Relaxed structures: InAsSSe2

Superlattices of InAsSSe2 and InAsTeSe2 were built with (0001) interfaces. Each has n planes of S and then n of Te, and n was varied. Indices refer to the conventional cell of the ordered crystal (P3m1). Each stands free: its atoms and lattice relaxed, so the two kinds of layer share one in-plane lattice. The two pure crystals are given unstrained, in the same structure.

InAsSSe2 (P3m1), relaxed in rev-vdW-DF2 (VASP):
{"group": "P3m1", "cell": {"a": 3.848, "c": 9.162}, "sites": [["As", "1c", "2/3", "1/3", 0.8165], ["In", "1b", "1/3", "2/3", 0.1836], ["S", "1a", 0, 0, 0.9978], ["Se", "1b", "1/3", "2/3", 0.6605], ["Se", "1c", "2/3", "1/3", 0.3416]]}

In2As2TeSSe4 (P3m1), 1 + 1 superlattice, unstable to distortion according to a learned potential, relaxed in rev-vdW-DF2 (VASP):
{"group": "P3m1", "cell": {"a": 3.928, "c": 18.765}, "sites": [["As", "1c", "2/3", "1/3", 0.1065], ["As", "1c", "2/3", "1/3", 0.5874], ["In", "1b", "1/3", "2/3", 0.4107], ["In", "1b", "1/3", "2/3", 0.8933], ["S", "1a", 0, 0, 0.5011], ["Se", "1b", "1/3", "2/3", 0.1807], ["Se", "1b", "1/3", "2/3", 0.6617], ["Se", "1c", "2/3", "1/3", 0.3361], ["Se", "1c", "2/3", "1/3", 0.8182], ["Te", "1a", 0, 0, 0.0042]]}

In2As2TeSSe4 (P3m1), 2 + 2 superlattice, unstable to distortion according to a learned potential, relaxed in r2SCAN+rVV10 (VASP):
{"group": "P3m1", "cell": {"a": 3.906, "c": 37.689}, "sites": [["As", "1c", "2/3", "1/3", 0.0483], ["As", "1c", "2/3", "1/3", 0.3071], ["As", "1c", "2/3", "1/3", 0.5478], ["As", "1c", "2/3", "1/3", 0.789], ["In", "1b", "1/3", "2/3", 0.2017], ["In", "1b", "1/3", "2/3", 0.46], ["In", "1b", "1/3", "2/3", 0.7012], ["In", "1b", "1/3", "2/3", 0.9429], ["S", "1a", 0, 0, 0.5047], ["S", "1a", 0, 0, 0.746], ["Se", "1b", "1/3", "2/3", 0.0847], ["Se", "1b", "1/3", "2/3", 0.3435], ["Se", "1b", "1/3", "2/3", 0.5841], ["Se", "1b", "1/3", "2/3", 0.8254], ["Se", "1c", "2/3", "1/3", 0.1649], ["Se", "1c", "2/3", "1/3", 0.4235], ["Se", "1c", "2/3", "1/3", 0.6648], ["Se", "1c", "2/3", "1/3", 0.9062], ["Te", "1a", 0, 0, 0.2565], ["Te", "1a", 0, 0, 0.9977]]}

In2As2TeSSe4 (P3m1), 2 + 2 superlattice, unstable to distortion according to a learned potential, relaxed in rev-vdW-DF2 (VASP):
{"group": "P3m1", "cell": {"a": 3.93, "c": 37.479}, "sites": [["As", "1c", "2/3", "1/3", 0.0489], ["As", "1c", "2/3", "1/3", 0.3078], ["As", "1c", "2/3", "1/3", 0.548], ["As", "1c", "2/3", "1/3", 0.7893], ["In", "1b", "1/3", "2/3", 0.2012], ["In", "1b", "1/3", "2/3", 0.4595], ["In", "1b", "1/3", "2/3", 0.7009], ["In", "1b", "1/3", "2/3", 0.9423], ["S", "1a", 0, 0, 0.5047], ["S", "1a", 0, 0, 0.7461], ["Se", "1b", "1/3", "2/3", 0.0862], ["Se", "1b", "1/3", "2/3", 0.3449], ["Se", "1b", "1/3", "2/3", 0.5851], ["Se", "1b", "1/3", "2/3", 0.8265], ["Se", "1c", "2/3", "1/3", 0.1636], ["Se", "1c", "2/3", "1/3", 0.4222], ["Se", "1c", "2/3", "1/3", 0.6636], ["Se", "1c", "2/3", "1/3", 0.9048], ["Te", "1a", 0, 0, 0.2566], ["Te", "1a", 0, 0, 0.9978]]}
